Relaxed structures: Sn4S5Se3

One point defect at a time was put into Sn4S5Se3: Se-on-S antisite (site 2 of 3); S-on-Se antisite; Sn vacancy (next to 3 S and 3 Se). The perfect cell has 24 atoms. Its lattice was held, and the atoms relaxed.

A neutral Se-on-S antisite (site 2 of 3) in Sn4S5Se3 (R3m), 24-atom cell, relaxed in LDA (VASP):
{"group": "R3m", "cell": {"a": 7.357, "c": 36.384}, "sites": [["S", "3a", 0, 0, 0.1898], ["S", "3a", 0, 0, 0.4362], ["S", "3a", 0, 0, 0.9359], ["S", "9b", 0.0076, 0.5038, 0.4376], ["S", "9b", 0.0079, 0.5039, 0.9376], ["Se", "3a", 0, 0, 0.6853], ["Se", "9b", 0.0147, 0.5073, 0.1871], ["Se", "9b", 0.0148, 0.5074, 0.6873], ["Sn", "3a", 0, 0, 0.3123], ["Sn", "3a", 0, 0, 0.812], ["Sn", "9b", 0.1677, 0.3353, 0.3967], ["Sn", "9b", 0.1684, 0.3368, 0.8966]]}

A neutral S-on-Se antisite in Sn4S5Se3 (R3m), 24-atom cell, relaxed in LDA (VASP):
24
Lattice="-7.3568 0 0 -3.6784 -6.3712 0 -3.6784 -2.1237 12.1281" pbc="T T T"
Sn -3.681 -2.125 0.789
S -11.045 -6.377 2.343
S -7.367 -6.418 2.3
S -9.242 -3.171 2.3
S -5.478 -3.162 2.284
Sn -3.685 -4.238 3.782
Sn -5.513 -1.072 3.782
Sn -1.865 -1.077 3.781
S -3.683 -2.126 5.239
S -9.246 -5.338 5.266
Se -5.609 -5.265 5.338
Se -7.364 -2.225 5.338
Sn -11.02 -6.362 6.826
S -12.818 -7.4 8.34
S -9.218 -7.391 8.323
S -11.01 -4.288 8.323
S -7.334 -4.235 8.393
Sn -9.194 -5.308 9.82
Sn -5.481 -5.311 9.824
Sn -7.34 -2.091 9.824
S -11.015 -6.36 11.28
Se -7.342 -6.457 11.386
Se -9.263 -3.13 11.386
Se -5.43 -3.135 11.399

A neutral Sn vacancy (next to 3 S and 3 Se) in Sn4S5Se3 (R3m), 24-atom cell, spin-polarized, relaxed in LDA (VASP):
{"group": "R3m", "cell": {"a": 7.357, "c": 36.384}, "sites": [["S", "3a", 0, 0, 0.187], ["S", "3a", 0, 0, 0.4385], ["S", "3a", 0, 0, 0.6921], ["S", "3a", 0, 0, 0.9334], ["S", "9b", 0.0099, 0.5049, 0.9356], ["S", "9b", 0.1684, 0.3367, 0.7723], ["Se", "9b", 0.0089, 0.5044, 0.6888], ["Se", "9b", 0.0177, 0.5089, 0.1838], ["Sn", "3a", 0, 0, 0.3113], ["Sn", "9b", 0.1683, 0.3365, 0.8937], ["Sn", "9b", 0.1717, 0.3435, 0.4011]]}
